Relaxed structures: Sr4Ca3Zn2

Films of Sr4Ca3Zn2 with (010) faces were cut to different thicknesses. Each has the bulk's composition, and bare surfaces. Indices refer to the conventional cell of the ordered crystal (C2/m). The in-plane lattice was held at the bulk's, and all atoms relaxed.

Sr4Ca3Zn2 (C2/m), relaxed in PBEsol:
{"group": "C2/m", "cell": {"a": 18.93, "b": 4.174, "c": 10.04, "beta": 116.57}, "sites": [["Ca", "2a", 0, 0, 0], ["Ca", "4i", 0.0739, 0, 0.6951], ["Sr", "4i", 0.1233, 0.5, 0.3803], ["Sr", "4i", 0.23, 0, 0.1505], ["Zn", "4i", 0.0999, 0.5, 0.9301]]}

The (010) surface of Sr4Ca3Zn2 (C2/m), 4.2 Å film, relaxed in r2SCAN:
18
Lattice="17.2791 0.0294 0 -0.8527 10.2042 0 0 0 15.1144" pbc="T T F"
Ca 8.213 5.117 5.356
Ca 7.047 1.131 6.107
Sr 3.8 3.763 6.065
Sr 12.627 6.471 6.065
Ca 9.379 9.102 6.107
Sr 15.526 1.855 7.011
Sr 0.901 8.378 7.011
Zn 6.628 3.665 7.53
Zn 9.798 6.568 7.53
Zn 1.585 1.452 7.585
Zn 14.841 8.782 7.585
Sr 9.966 3.291 8.103
Sr 6.46 6.943 8.103
Sr 4.413 1.354 9.05
Ca 1.166 3.985 9.007
Ca 15.261 6.248 9.007
Sr 12.013 8.88 9.05
Ca 0 0 9.759

The (010) surface of Sr4Ca3Zn2 (C2/m), 4.2 Å film, relaxed in PBEsol:
18
Lattice="17.0069 -0.0175 0 -0.8666 10.0012 0 0 0 15.1144" pbc="T T F"
Ca 8.07 4.992 5.459
Sr 3.793 3.741 6.099
Sr 12.347 6.243 6.099
Ca 6.926 1.091 6.177
Ca 9.214 8.893 6.177
Sr 15.172 1.886 7.036
Sr 0.969 8.097 7.036
Zn 1.523 1.397 7.463
Zn 14.617 8.587 7.463
Zn 6.547 3.595 7.651
Zn 9.593 6.389 7.651
Sr 9.905 3.088 8.079
Sr 6.235 6.896 8.079
Ca 1.144 3.901 8.937
Ca 14.996 6.083 8.937
Sr 4.277 1.251 9.015
Sr 11.863 8.733 9.015
Ca 0 0 9.655

The (010) surface of Sr4Ca3Zn2 (C2/m), 6.3 Å film, relaxed in r2SCAN:
27
Lattice="17.2791 0.0294 0 -0.8527 10.2042 0 0 0 17.2288" pbc="T T F"
Sr 4.074 4.021 6.175
Sr 12.352 6.212 6.175
Sr 15.382 2.459 6.397
Sr 1.044 7.774 6.397
Zn 1.482 1.681 6.515
Zn 14.944 8.553 6.515
Ca 7.303 1.377 6.831
Ca 8.213 5.117 6.785
Ca 9.124 8.857 6.831
Ca 0 0 8.614
Sr 3.794 0.827 8.614
Sr 11.018 2.801 8.614
Zn 6.164 3.659 8.614
Ca 1.072 3.919 8.614
Ca 15.355 6.315 8.614
Zn 10.262 6.574 8.614
Sr 5.409 7.433 8.614
Sr 12.633 9.407 8.614
Ca 7.303 1.377 10.398
Ca 8.213 5.117 10.444
Ca 9.124 8.857 10.398
Zn 1.482 1.681 10.713
Zn 14.944 8.553 10.713
Sr 15.382 2.459 10.832
Sr 1.044 7.774 10.832
Sr 4.074 4.021 11.054
Sr 12.352 6.212 11.054

The (010) surface of Sr4Ca3Zn2 (C2/m), 6.3 Å film, relaxed in PBEsol:
27
Lattice="17.0069 -0.0175 0 -0.8666 10.0012 0 0 0 17.2288" pbc="T T F"
Sr 4.006 3.943 6.199
Sr 12.135 6.041 6.199
Sr 15.094 2.329 6.449
Sr 1.046 7.654 6.449
Zn 1.452 1.605 6.511
Zn 14.689 8.378 6.511
Ca 7.145 1.304 6.849
Ca 8.07 4.992 6.804
Ca 8.995 8.68 6.849
Ca 0 0 8.614
Sr 3.716 0.83 8.614
Sr 10.812 2.698 8.614
Zn 6.04 3.567 8.614
Ca 1.041 3.817 8.614
Ca 15.1 6.167 8.614
Zn 10.1 6.417 8.614
Sr 5.329 7.285 8.614
Sr 12.425 9.154 8.614
Ca 7.145 1.304 10.379
Ca 8.07 4.992 10.425
Ca 8.995 8.68 10.379
Zn 1.452 1.605 10.718
Zn 14.689 8.378 10.718
Sr 15.094 2.329 10.78
Sr 1.046 7.654 10.78
Sr 4.006 3.943 11.03
Sr 12.135 6.041 11.03

The (010) surface of Sr4Ca3Zn2 (C2/m), 8.5 Å film, relaxed in r2SCAN:
36
Lattice="17.2791 0.0294 0 -0.8527 10.2042 0 0 0 19.3432" pbc="T T F"
Sr 3.659 3.88 6.253
Ca 8.213 5.117 6.314
Sr 12.768 6.354 6.253
Ca 7.147 1.269 6.48
Ca 9.279 8.964 6.48
Sr 15.386 2.098 6.579
Sr 1.041 8.136 6.579
Zn 1.336 1.37 7.007
Zn 15.091 8.863 7.007
Zn 6.235 3.575 8.102
Zn 10.192 6.659 8.102
Sr 10.835 2.659 8.245
Sr 5.592 7.574 8.245
Sr 3.899 0.809 8.805
Sr 12.527 9.425 8.805
Ca 0.817 3.649 9.145
Ca 15.61 6.585 9.145
Ca 0 0 9.387
Ca 8.213 5.117 9.957
Ca 7.396 1.468 10.198
Ca 9.03 8.766 10.198
Sr 4.314 4.308 10.538
Sr 12.112 5.926 10.538
Sr 14.658 2.487 11.098
Sr 1.769 7.747 11.098
Zn 1.979 1.542 11.241
Zn 14.448 8.692 11.241
Zn 6.878 3.746 12.336
Zn 9.549 6.487 12.336
Sr 10.107 3.048 12.764
Sr 6.32 7.185 12.764
Ca 1.066 3.847 12.864
Ca 15.36 6.386 12.864
Ca 0 0 13.03
Sr 4.554 1.237 13.09
Sr 11.872 8.997 13.09

The (010) surface of Sr4Ca3Zn2 (C2/m), 8.5 Å film, relaxed in PBEsol:
36
Lattice="17.0069 -0.0175 0 -0.8666 10.0012 0 0 0 19.3432" pbc="T T F"
Sr 3.62 3.827 6.302
Sr 12.52 6.157 6.302
Ca 8.07 4.992 6.354
Ca 7.019 1.202 6.52
Ca 9.121 8.781 6.52
Sr 15.104 2.11 6.687
Sr 1.037 7.874 6.687
Zn 1.288 1.33 7.005
Zn 14.852 8.653 7.005
Zn 6.13 3.473 8.151
Zn 10.01 6.511 8.151
Sr 10.629 2.567 8.286
Sr 5.511 7.417 8.286
Sr 3.826 0.784 8.791
Sr 12.314 9.2 8.791
Ca 0.831 3.611 9.135
Ca 15.309 6.373 9.135
Ca 0 0 9.371
Ca 8.07 4.992 9.972
Ca 7.239 1.381 10.208
Ca 8.901 8.603 10.208
Sr 4.244 4.208 10.552
Sr 11.896 5.776 10.552
Sr 14.448 2.407 11.057
Sr 1.692 7.576 11.057
Zn 1.94 1.519 11.192
Zn 14.201 8.465 11.192
Zn 6.782 3.661 12.338
Zn 9.358 6.322 12.338
Sr 9.973 2.864 12.657
Sr 6.167 7.12 12.657
Ca 1.051 3.789 12.824
Ca 15.089 6.194 12.824
Ca 0 0 12.989
Sr 4.45 1.165 13.041
Sr 11.69 8.819 13.041
